Relaxed structures: ScNiAl

In ScNiAl, every Al atom was replaced by Mg or Si. Each began in the structure of ScNiAl, and the atoms and the lattice relaxed within its symmetry.

ScNiAl (P-62m), relaxed in PBEsol (our DFT code):
{"group": "P-62m", "cell": {"a": 6.734, "c": 3.548}, "sites": [["Al", "3g", 0, 0.7519, 0.5], ["Ni", "1a", 0, 0, 0], ["Ni", "2d", "1/3", "2/3", 0.5], ["Sc", "3f", 0, 0.4125, 0]]}

ScNiAl (P-62m), relaxed in optPBE-vdW (VASP):
{"group": "P-62m", "cell": {"a": 6.818, "c": 3.595}, "sites": [["Al", "3g", 0, 0.7521, 0.5], ["Ni", "1a", 0, 0, 0], ["Ni", "2d", "1/3", "2/3", 0.5], ["Sc", "3f", 0, 0.4122, 0]]}

ScNiAl (P-62m), relaxed in rev-vdW-DF2 (VASP):
{"group": "P-62m", "cell": {"a": 6.772, "c": 3.566}, "sites": [["Al", "3g", 0, 0.7519, 0.5], ["Ni", "1a", 0, 0, 0], ["Ni", "2d", "1/3", "2/3", 0.5], ["Sc", "3f", 0, 0.4123, 0]]}

ScNiAl (P-62m), relaxed in r2SCAN+rVV10 (our DFT code):
{"group": "P-62m", "cell": {"a": 6.757, "c": 3.558}, "sites": [["Al", "3g", 0, 0.7534, 0.5], ["Ni", "1a", 0, 0, 0], ["Ni", "2d", "1/3", "2/3", 0.5], ["Sc", "3f", 0, 0.4131, 0]]}

ScNiMg (P-62m), relaxed in PBEsol (our DFT code):
{"group": "P-62m", "cell": {"a": 6.974, "c": 3.661}, "sites": [["Mg", "3g", 0, 0.748, 0.5], ["Ni", "1a", 0, 0, 0], ["Ni", "2d", "1/3", "2/3", 0.5], ["Sc", "3f", 0, 0.4099, 0]]}

ScNiMg (P-62m), relaxed in optPBE-vdW (VASP):
{"group": "P-62m", "cell": {"a": 7.048, "c": 3.719}, "sites": [["Mg", "3g", 0, 0.7484, 0.5], ["Ni", "1a", 0, 0, 0], ["Ni", "2d", "1/3", "2/3", 0.5], ["Sc", "3f", 0, 0.4098, 0]]}

ScNiMg (P-62m), relaxed in rev-vdW-DF2 (VASP):
{"group": "P-62m", "cell": {"a": 7.003, "c": 3.686}, "sites": [["Mg", "3g", 0, 0.7482, 0.5], ["Ni", "1a", 0, 0, 0], ["Ni", "2d", "1/3", "2/3", 0.5], ["Sc", "3f", 0, 0.4099, 0]]}

ScNiMg (P-62m), relaxed in r2SCAN+rVV10 (our DFT code):
{"group": "P-62m", "cell": {"a": 6.985, "c": 3.697}, "sites": [["Mg", "3g", 0, 0.7494, 0.5], ["Ni", "1a", 0, 0, 0], ["Ni", "2d", "1/3", "2/3", 0.5], ["Sc", "3f", 0, 0.4104, 0]]}

ScNiSi (P-62m), relaxed in PBEsol (our DFT code):
{"group": "P-62m", "cell": {"a": 6.449, "c": 3.552}, "sites": [["Ni", "1a", 0, 0, 0], ["Ni", "2d", "1/3", "2/3", 0.5], ["Sc", "3f", 0, 0.4104, 0], ["Si", "3g", 0, 0.7507, 0.5]]}

ScNiSi (P-62m), relaxed in optPBE-vdW (VASP):
{"group": "P-62m", "cell": {"a": 6.554, "c": 3.596}, "sites": [["Ni", "1a", 0, 0, 0], ["Ni", "2d", "1/3", "2/3", 0.5], ["Sc", "3f", 0, 0.4085, 0], ["Si", "3g", 0, 0.7489, 0.5]]}

ScNiSi (P-62m), relaxed in rev-vdW-DF2 (VASP):
{"group": "P-62m", "cell": {"a": 6.5, "c": 3.568}, "sites": [["Ni", "1a", 0, 0, 0], ["Ni", "2d", "1/3", "2/3", 0.5], ["Sc", "3f", 0, 0.4094, 0], ["Si", "3g", 0, 0.7496, 0.5]]}

ScNiSi (P-62m), relaxed in r2SCAN+rVV10 (our DFT code):
{"group": "P-62m", "cell": {"a": 6.468, "c": 3.566}, "sites": [["Ni", "1a", 0, 0, 0], ["Ni", "2d", "1/3", "2/3", 0.5], ["Sc", "3f", 0, 0.4103, 0], ["Si", "3g", 0, 0.7518, 0.5]]}

ScNiSi (P-62m), held on the lattice of ScNiAl, relaxed in r2SCAN (our DFT code):
{"group": "P-62m", "cell": {"a": 6.766, "c": 3.573}, "sites": [["Ni", "1a", 0, 0, 0], ["Ni", "2d", "1/3", "2/3", 0.5], ["Sc", "3f", 0, 0.4041, 0], ["Si", "3g", 0, 0.7499, 0.5]]}

ScNiSi (P-62m), held on the lattice of ScNiAl, relaxed in PBEsol (our DFT code):
{"group": "P-62m", "cell": {"a": 6.734, "c": 3.548}, "sites": [["Ni", "1a", 0, 0, 0], ["Ni", "2d", "1/3", "2/3", 0.5], ["Sc", "3f", 0, 0.4042, 0], ["Si", "3g", 0, 0.7483, 0.5]]}

ScNiSi (P-62m), held on the lattice of ScNiAl, relaxed in optPBE-vdW (VASP):
{"group": "P-62m", "cell": {"a": 6.818, "c": 3.595}, "sites": [["Ni", "1a", 0, 0, 0], ["Ni", "2d", "1/3", "2/3", 0.5], ["Sc", "3f", 0, 0.402, 0], ["Si", "3g", 0, 0.7451, 0.5]]}

ScNiSi (P-62m), held on the lattice of ScNiAl, relaxed in rev-vdW-DF2 (VASP):
{"group": "P-62m", "cell": {"a": 6.773, "c": 3.566}, "sites": [["Ni", "1a", 0, 0, 0], ["Ni", "2d", "1/3", "2/3", 0.5], ["Sc", "3f", 0, 0.403, 0], ["Si", "3g", 0, 0.7463, 0.5]]}

ScNiSi (P-62m), held on the lattice of ScNiAl, relaxed in r2SCAN+rVV10 (our DFT code):
{"group": "P-62m", "cell": {"a": 6.757, "c": 3.558}, "sites": [["Ni", "1a", 0, 0, 0], ["Ni", "2d", "1/3", "2/3", 0.5], ["Sc", "3f", 0, 0.4041, 0], ["Si", "3g", 0, 0.7494, 0.5]]}
